Relaxed structures: Cd4ZnS4Se

In Cd4ZnS4Se, every Cd atom was replaced by Mg, Hg or Pb. Each began in the structure of Cd4ZnS4Se, and the atoms and the lattice relaxed within its symmetry.

Cd4ZnS4Se (R3m), relaxed in r2SCAN+rVV10 (our DFT code):
{"group": "R3m", "cell": {"a": 4.102, "c": 50.417}, "sites": [["Cd", "3a", 0, 0, 0.0007], ["Cd", "3a", 0, 0, 0.1989], ["Cd", "3a", 0, 0, 0.4017], ["Cd", "3a", 0, 0, 0.5999], ["S", "3a", 0, 0, 0.3515], ["S", "3a", 0, 0, 0.5498], ["S", "3a", 0, 0, 0.7522], ["S", "3a", 0, 0, 0.9506], ["Se", "3a", 0, 0, 0.1465], ["Zn", "3a", 0, 0, 0.7982]]}

Cd4ZnS4Se (R3m), relaxed in LDA (SIESTA):
{"group": "R3m", "cell": {"a": 4.037, "c": 49.413}, "sites": [["Cd", "3a", 0, 0, 0.4], ["Cd", "3a", 0, 0, 0.5984], ["Cd", "3a", 0, 0, 0.8008], ["Cd", "3a", 0, 0, 0.9992], ["S", "3a", 0, 0, 0.0494], ["S", "3a", 0, 0, 0.2481], ["S", "3a", 0, 0, 0.4502], ["S", "3a", 0, 0, 0.6486], ["Se", "3a", 0, 0, 0.8534], ["Zn", "3a", 0, 0, 0.2019]]}

Mg4ZnS4Se (R3m), relaxed in r2SCAN (our DFT code):
{"group": "R3m", "cell": {"a": 4.007, "c": 49.033}, "sites": [["Mg", "3a", 0, 0, 0.3994], ["Mg", "3a", 0, 0, 0.5994], ["Mg", "3a", 0, 0, 0.7993], ["Mg", "3a", 0, 0, 0.9994], ["S", "3a", 0, 0, 0.0494], ["S", "3a", 0, 0, 0.25], ["S", "3a", 0, 0, 0.4494], ["S", "3a", 0, 0, 0.6495], ["Se", "3a", 0, 0, 0.8519], ["Zn", "3a", 0, 0, 0.2024]]}

Mg4ZnS4Se (R3m), relaxed in r2SCAN+rVV10 (our DFT code):
{"group": "R3m", "cell": {"a": 3.994, "c": 48.891}, "sites": [["Mg", "3a", 0, 0, 0.0006], ["Mg", "3a", 0, 0, 0.2007], ["Mg", "3a", 0, 0, 0.4006], ["Mg", "3a", 0, 0, 0.6006], ["S", "3a", 0, 0, 0.3505], ["S", "3a", 0, 0, 0.5506], ["S", "3a", 0, 0, 0.7501], ["S", "3a", 0, 0, 0.9505], ["Se", "3a", 0, 0, 0.1481], ["Zn", "3a", 0, 0, 0.7977]]}

Mg4ZnS4Se (R3m), relaxed in LDA (SIESTA):
{"group": "R3m", "cell": {"a": 3.982, "c": 48.614}, "sites": [["Mg", "3a", 0, 0, 0.3995], ["Mg", "3a", 0, 0, 0.5988], ["Mg", "3a", 0, 0, 0.7999], ["Mg", "3a", 0, 0, 0.9992], ["S", "3a", 0, 0, 0.0494], ["S", "3a", 0, 0, 0.2495], ["S", "3a", 0, 0, 0.4498], ["S", "3a", 0, 0, 0.6491], ["Se", "3a", 0, 0, 0.8525], ["Zn", "3a", 0, 0, 0.2023]]}

Hg4ZnS4Se (R3m), relaxed in r2SCAN+rVV10 (our DFT code):
{"group": "R3m", "cell": {"a": 4.124, "c": 50.783}, "sites": [["Hg", "3a", 0, 0, 0.4005], ["Hg", "3a", 0, 0, 0.5982], ["Hg", "3a", 0, 0, 0.8018], ["Hg", "3a", 0, 0, 0.9993], ["S", "3a", 0, 0, 0.0492], ["S", "3a", 0, 0, 0.2471], ["S", "3a", 0, 0, 0.4503], ["S", "3a", 0, 0, 0.6481], ["Se", "3a", 0, 0, 0.8539], ["Zn", "3a", 0, 0, 0.2016]]}

Hg4ZnS4Se (R3m), relaxed in LDA (SIESTA):
{"group": "R3m", "cell": {"a": 4.068, "c": 49.617}, "sites": [["Hg", "3a", 0, 0, 0.4001], ["Hg", "3a", 0, 0, 0.5978], ["Hg", "3a", 0, 0, 0.8011], ["Hg", "3a", 0, 0, 0.999], ["S", "3a", 0, 0, 0.0494], ["S", "3a", 0, 0, 0.2479], ["S", "3a", 0, 0, 0.4505], ["S", "3a", 0, 0, 0.6483], ["Se", "3a", 0, 0, 0.8538], ["Zn", "3a", 0, 0, 0.202]]}

Pb4ZnS4Se (R3m), unstable to distortion according to a learned potential, relaxed in r2SCAN+rVV10 (our DFT code):
{"group": "R3m", "cell": {"a": 4.016, "c": 66.45}, "sites": [["Pb", "3a", 0, 0, 0.4031], ["Pb", "3a", 0, 0, 0.5946], ["Pb", "3a", 0, 0, 0.8073], ["Pb", "3a", 0, 0, 0.9989], ["S", "3a", 0, 0, 0.0481], ["S", "3a", 0, 0, 0.2398], ["S", "3a", 0, 0, 0.4523], ["S", "3a", 0, 0, 0.6439], ["Se", "3a", 0, 0, 0.8592], ["Zn", "3a", 0, 0, 0.2028]]}

Pb4ZnS4Se (R3m), unstable to distortion according to a learned potential, relaxed in LDA (SIESTA):
{"group": "R3m", "cell": {"a": 4.037, "c": 63.375}, "sites": [["Pb", "3a", 0, 0, 0.0004], ["Pb", "3a", 0, 0, 0.1921], ["Pb", "3a", 0, 0, 0.4046], ["Pb", "3a", 0, 0, 0.5962], ["S", "3a", 0, 0, 0.3566], ["S", "3a", 0, 0, 0.5483], ["S", "3a", 0, 0, 0.7604], ["S", "3a", 0, 0, 0.9524], ["Se", "3a", 0, 0, 0.1415], ["Zn", "3a", 0, 0, 0.7975]]}

Hg4ZnS4Se (R3m), held on the lattice of Cd4ZnS4Se, relaxed in r2SCAN+rVV10 (our DFT code):
{"group": "R3m", "cell": {"a": 4.102, "c": 50.417}, "sites": [["Hg", "3a", 0, 0, 0.0007], ["Hg", "3a", 0, 0, 0.1982], ["Hg", "3a", 0, 0, 0.4018], ["Hg", "3a", 0, 0, 0.5996], ["S", "3a", 0, 0, 0.3519], ["S", "3a", 0, 0, 0.5496], ["S", "3a", 0, 0, 0.7529], ["S", "3a", 0, 0, 0.9508], ["Se", "3a", 0, 0, 0.146], ["Zn", "3a", 0, 0, 0.7985]]}

Hg4ZnS4Se (R3m), held on the lattice of Cd4ZnS4Se, relaxed in LDA (SIESTA):
{"group": "R3m", "cell": {"a": 4.037, "c": 49.417}, "sites": [["Hg", "3a", 0, 0, 0.4003], ["Hg", "3a", 0, 0, 0.5978], ["Hg", "3a", 0, 0, 0.8013], ["Hg", "3a", 0, 0, 0.9991], ["S", "3a", 0, 0, 0.0493], ["S", "3a", 0, 0, 0.2477], ["S", "3a", 0, 0, 0.4505], ["S", "3a", 0, 0, 0.6482], ["Se", "3a", 0, 0, 0.8539], ["Zn", "3a", 0, 0, 0.2019]]}
